Relaxed structures: CsKZnSn

In CsKZnSn, one Cs atom in 8 was replaced by Rb, Sr or Ba. All runs used one cell of 32 atoms, in which the atoms and the lattice relaxed.

CsKZnSn (P21/m), relaxed in PBEsol:
{"group": "P2_1/m", "cell": {"a": 6.495, "b": 6.405, "c": 7.679, "beta": 109.81}, "sites": [["Cs", "2e", 0.4387, 0.75, 0.8294], ["K", "2e", 0.2121, 0.25, 0.4906], ["Sn", "2e", 0.1888, 0.75, 0.2688], ["Zn", "2a", 0, 0, 0]]}

Rb substituting for Cs in CsKZnSn (P21/m), 1 in 8, relaxed in PBEsol:
32
Lattice="-4.1167 -6.3966 -7.1118 4.1167 -6.3966 7.1118 -8.8812 0 7.3935" pbc="T T T"
K -3.914 -4.782 -3.555
Sn -7.12 -4.823 -1.787
Cs -3.247 -7.996 -1.147
Zn -0.018 -9.628 0.012
Zn -0.018 -6.364 0.012
Zn -0.02 -3.154 0.014
Zn -0.02 -0.044 0.014
Zn -6.509 -9.584 0.145
Zn -6.509 -6.408 0.145
Zn -6.473 -3.209 0.103
Cs -3.258 -11.182 1.31
Cs -3.258 -4.809 1.31
Cs -9.772 -4.826 1.437
Sn 0.587 -7.996 1.908
Sn 0.635 -1.599 1.952
Sn -5.907 -7.996 2.076
K 0.202 -4.812 3.557
K -6.3 -11.201 3.657
K -2.581 -7.996 3.745
K -6.3 -4.791 3.657
K -2.568 -1.599 3.692
K -9.079 -7.996 3.903
Sn -3.003 -4.772 5.325
Sn -9.478 -11.235 5.479
Sn -9.478 -4.757 5.479
Rb 0.901 -7.996 5.971
Cs -5.615 -7.996 6.107
Cs -5.627 -1.599 6.067
Zn -2.357 -6.386 7.215
Cs -5.656 -4.769 8.548
Sn -1.725 -7.996 9.115
K -4.967 -7.996 10.933

Rb substituting for Cs in CsKZnSn (P21/m), 1 in 8, relaxed in r2SCAN:
32
Lattice="-4.0074 -6.4649 -7.2425 4.0074 -6.4649 7.2425 -9.0269 0 7.7502" pbc="T T T"
K -3.775 -4.831 -3.615
Sn -6.965 -4.867 -1.708
Cs -3.3 -8.081 -1.132
Zn -0.014 -9.721 0.01
Zn -0.014 -6.442 0.01
Zn -0.024 -3.195 0.006
Zn -0.024 -0.038 0.006
Zn -6.524 -9.69 0.256
Zn -6.524 -6.473 0.256
Cs -3.228 -11.305 1.401
Cs -3.228 -4.858 1.401
Cs -9.754 -4.874 1.639
Sn 0.427 -8.081 1.948
Sn 0.454 -1.616 1.979
Sn -6.096 -8.081 2.219
K 0.232 -4.866 3.628
K -6.291 -11.318 3.85
K -6.291 -4.844 3.85
K -2.733 -8.081 3.908
K -2.727 -1.616 3.865
K -9.258 -8.081 4.178
Sn -2.957 -4.83 5.535
Sn -9.463 -11.344 5.803
Sn -9.463 -4.819 5.803
Rb 0.743 -8.081 6.14
Cs -5.803 -1.616 6.334
Cs -5.792 -8.081 6.371
Zn -2.48 -9.698 7.46
Zn -2.48 -6.464 7.46
Cs -5.747 -4.824 8.881
Sn -2.026 -8.081 9.407
K -5.254 -8.081 11.355

Rb substituting for Cs in CsKZnSn (P21/m), 1 in 8, relaxed in HSE06:
32
Lattice="-4.3234 -6.5318 -7.2411 4.3234 -6.5318 7.2411 -9.0974 0 7.3949" pbc="T T T"
K -4.131 -4.883 -3.599
Sn -7.454 -4.92 -1.832
Cs -3.329 -8.165 -1.237
Zn -0.016 -9.821 0.017
Zn -0.016 -6.508 0.017
Zn -0.015 -3.234 0.016
Zn -0.015 -0.032 0.016
Zn -6.723 -9.79 0.078
Zn -6.723 -6.539 0.078
Cs -3.391 -11.424 1.327
Cs -3.391 -4.906 1.327
Cs -10.113 -4.915 1.397
Sn 0.721 -8.165 1.898
Sn 0.748 -1.633 1.925
Sn -5.998 -8.165 1.985
K 0.192 -4.915 3.642
K -6.519 -11.435 3.676
K -2.572 -8.165 3.722
K -6.519 -4.894 3.676
K -2.569 -1.633 3.677
K -9.295 -8.165 3.806
Sn -3.13 -4.878 5.41
Sn -9.826 -11.462 5.507
Sn -9.826 -4.868 5.507
Rb 1.04 -8.165 6.015
Cs -5.699 -8.165 6.078
Cs -5.71 -1.633 6.053
Zn -2.36 -9.805 7.276
Zn -2.36 -6.524 7.276
Cs -5.789 -4.883 8.638
Sn -1.604 -8.165 9.155
K -4.97 -8.165 11.004

Sr substituting for Cs in CsKZnSn (P21/m), 1 in 8, relaxed in PBEsol:
32
Lattice="-4.2747 -6.206 -7.2794 4.2747 -6.206 7.2794 -8.6785 0 7.2349" pbc="T T T"
Sn -3.478 -7.758 -5.203
K -4.073 -4.609 -3.632
Sn -7.311 -4.731 -1.951
Cs -3.307 -7.758 -1.217
Zn -6.296 -3.157 -0.21
Zn -0.052 -9.522 0.017
Zn -6.546 -9.273 0
Zn -6.546 -6.242 0
Zn -0.052 -5.993 0.017
Zn -0.064 -2.99 0.12
Zn -0.064 -0.113 0.12
Cs -9.75 -4.767 1.27
Cs -3.193 -10.736 1.359
Cs -3.193 -4.779 1.359
Sn 0.608 -7.758 1.838
Sn -5.869 -7.758 1.981
K -6.253 -10.908 3.507
K -6.253 -4.607 3.507
K 0.202 -4.7 3.647
K -2.403 -1.552 3.618
K -2.459 -7.758 3.777
K -8.971 -7.758 3.872
Sn -3.037 -4.578 5.328
Sn -9.501 -4.403 5.306
Cs -5.543 -1.552 5.909
Cs -5.465 -7.758 5.996
Sr 1.394 -7.758 6.085
Zn -2.021 -6.152 7.07
Cs -5.475 -4.542 8.549
Sn -1.039 -7.758 8.834
K -4.533 -7.758 10.55
Sn -5.227 -4.906 12.585

Sr substituting for Cs in CsKZnSn (P21/m), 1 in 8, relaxed in r2SCAN:
32
Lattice="-4.2295 -6.264 -7.4651 4.2295 -6.264 7.4651 -8.7652 0 7.5243" pbc="T T T"
K -3.99 -4.624 -3.765
Sn -7.21 -4.777 -1.938
Cs -3.357 -7.83 -1.259
Zn -6.304 -3.175 -0.158
Zn -0.056 -9.635 -0.018
Zn -6.567 -9.352 0.048
Zn -6.567 -6.308 0.048
Zn -0.056 -6.025 -0.018
Zn -0.043 -3.062 0.132
Zn -0.043 -0.07 0.132
Cs -3.198 -10.79 1.45
Cs -3.198 -4.87 1.45
Cs -9.722 -4.816 1.384
Sn 0.51 -7.83 1.792
Sn -6.019 -7.83 2.07
Sn 0.693 -1.566 2.098
K -6.26 -11.017 3.674
K 0.239 -4.772 3.7
K -6.26 -4.643 3.674
K -2.492 -1.566 3.762
K -2.512 -7.83 3.942
K -9.101 -7.83 4.09
Sn -2.98 -4.619 5.527
Sn -9.541 -4.419 5.557
Cs -5.659 -1.566 6.125
Cs -5.554 -7.83 6.211
Sr 1.368 -7.83 6.398
Zn -2.074 -6.221 7.307
Cs -5.493 -4.58 8.849
Sn -1.2 -7.83 9.13
K -4.753 -7.83 10.924
Sn -5.312 -4.977 13.022

Sr substituting for Cs in CsKZnSn (P21/m), 1 in 8, relaxed in HSE06:
32
Lattice="-4.4123 -6.407 -7.315 4.4123 -6.407 7.315 -8.9378 0 7.2586" pbc="T T T"
Sn -3.57 -8.009 -5.269
K -4.235 -4.782 -3.636
Sn -7.556 -4.879 -1.939
Cs -3.407 -8.009 -1.268
Zn -6.508 -3.26 -0.214
Zn -0.072 -9.744 0.022
Zn -6.75 -9.585 0
Zn -6.75 -6.433 0
Zn -0.072 -6.273 0.022
Zn -0.064 -3.083 0.108
Zn -0.064 -0.12 0.108
Cs -10.098 -4.892 1.285
Cs -3.32 -11.097 1.366
Cs -3.32 -4.921 1.366
Sn -6.001 -8.009 1.944
Sn 0.729 -8.009 1.874
K -6.465 -11.229 3.55
K -6.465 -4.788 3.55
K -2.459 -1.602 3.602
K 0.178 -4.829 3.679
K -9.226 -8.009 3.805
K -2.478 -8.009 3.761
Sn -3.144 -4.732 5.376
Sn -9.829 -4.589 5.374
Cs -5.653 -1.602 5.93
Cs -5.585 -8.009 5.998
Sr 1.479 -8.009 6.047
Zn -2.096 -6.35 7.102
Cs -5.685 -4.718 8.6
Sn -1.047 -8.009 8.825
K -4.592 -8.009 10.651
Sn -5.417 -5.022 12.689

Ba substituting for Cs in CsKZnSn (P21/m), 1 in 8, relaxed in PBEsol:
32
Lattice="-4.1991 -6.2129 -7.2882 4.1991 -6.2129 7.2882 -8.6919 0 7.3458" pbc="T T T"
K -3.995 -4.659 -3.708
Sn -7.15 -4.696 -1.917
Cs -3.303 -7.766 -1.213
Zn -6.31 -3.119 -0.082
Zn -0.048 -9.472 0.02
Zn -0.048 -6.06 0.02
Zn -6.474 -9.311 0.058
Zn -6.474 -6.221 0.058
Zn -0.064 -2.995 0.062
Zn -0.064 -0.112 0.062
Cs -9.669 -4.752 1.339
Cs -3.19 -10.79 1.364
Cs -3.19 -4.742 1.364
Sn 0.606 -7.766 1.897
Sn -5.877 -7.766 2.039
Sn 0.744 -1.553 2.035
K -6.223 -10.898 3.619
K 0.204 -4.66 3.58
K -6.223 -4.634 3.619
K -2.433 -1.553 3.684
K -2.533 -7.766 3.754
K -8.979 -7.766 3.936
Sn -2.951 -4.623 5.371
Sn -9.487 -4.478 5.413
Ba 1.159 -7.766 5.995
Cs -5.514 -1.553 6.018
Cs -5.487 -7.766 6.099
Zn -2.111 -6.2 7.207
Cs -5.47 -4.568 8.627
Sn -1.247 -7.766 9.063
K -4.599 -7.766 10.755
Sn -5.288 -4.842 12.701

Ba substituting for Cs in CsKZnSn (P21/m), 1 in 8, relaxed in r2SCAN:
32
Lattice="-4.1261 -6.2851 -7.4293 4.1261 -6.2851 7.4293 -8.8123 0 7.6444" pbc="T T T"
K -3.895 -4.707 -3.805
Sn -7.025 -4.74 -1.87
Cs -3.34 -7.856 -1.226
Zn -0.053 -9.572 0.008
Zn -0.053 -6.141 0.008
Zn -6.337 -3.144 0.014
Zn -6.491 -9.42 0.133
Zn -6.491 -6.293 0.133
Zn -0.06 -3.045 0.055
Zn -0.06 -0.098 0.055
Cs -3.185 -10.898 1.45
Cs -3.185 -4.815 1.45
Cs -9.669 -4.804 1.484
Sn 0.504 -7.856 1.908
Sn -6.028 -7.856 2.139
Sn 0.605 -1.571 2.056
K 0.231 -4.721 3.624
K -6.231 -11.019 3.784
K -6.231 -4.694 3.784
K -2.546 -1.571 3.843
K -2.642 -7.856 3.898
K -9.128 -7.856 4.148
Sn -2.899 -4.687 5.559
Sn -9.512 -4.537 5.68
Ba 1.052 -7.856 6.188
Cs -5.649 -1.571 6.246
Cs -5.617 -7.856 6.325
Zn -2.211 -6.284 7.443
Cs -5.543 -4.624 8.913
Sn -1.47 -7.856 9.346
K -4.825 -7.856 11.138
Sn -5.386 -4.89 13.11

Ba substituting for Cs in CsKZnSn (P21/m), 1 in 8, relaxed in HSE06:
32
Lattice="-4.3583 -6.418 -7.3295 4.3583 -6.418 7.3295 -8.9489 0 7.3455" pbc="T T T"
K -4.181 -4.834 -3.709
Sn -7.445 -4.852 -1.911
Cs -3.39 -8.023 -1.258
Zn -6.522 -3.231 -0.112
Zn -0.057 -9.751 0.032
Zn -6.698 -9.618 0.037
Zn -6.698 -6.427 0.037
Zn -0.057 -6.295 0.032
Zn -0.053 -3.102 0.066
Zn -0.053 -0.107 0.066
Cs -10.022 -4.888 1.339
Cs -3.323 -11.147 1.378
Cs -3.323 -4.898 1.378
Sn 0.708 -8.023 1.903
Sn -6.002 -8.023 1.984
Sn 0.803 -1.605 2.015
K -6.444 -11.24 3.629
K -6.444 -4.805 3.629
K 0.177 -4.793 3.621
K -2.554 -8.023 3.748
K -2.485 -1.605 3.668
K -9.225 -8.023 3.86
Sn -3.087 -4.775 5.419
Sn -9.815 -4.647 5.451
Ba 1.285 -8.023 5.961
Cs -5.64 -1.605 6.016
Cs -5.613 -8.023 6.078
Zn -2.164 -6.396 7.217
Cs -5.664 -4.739 8.669
Sn -1.21 -8.023 9.023
K -4.629 -8.023 10.79
Sn -5.457 -4.98 12.78
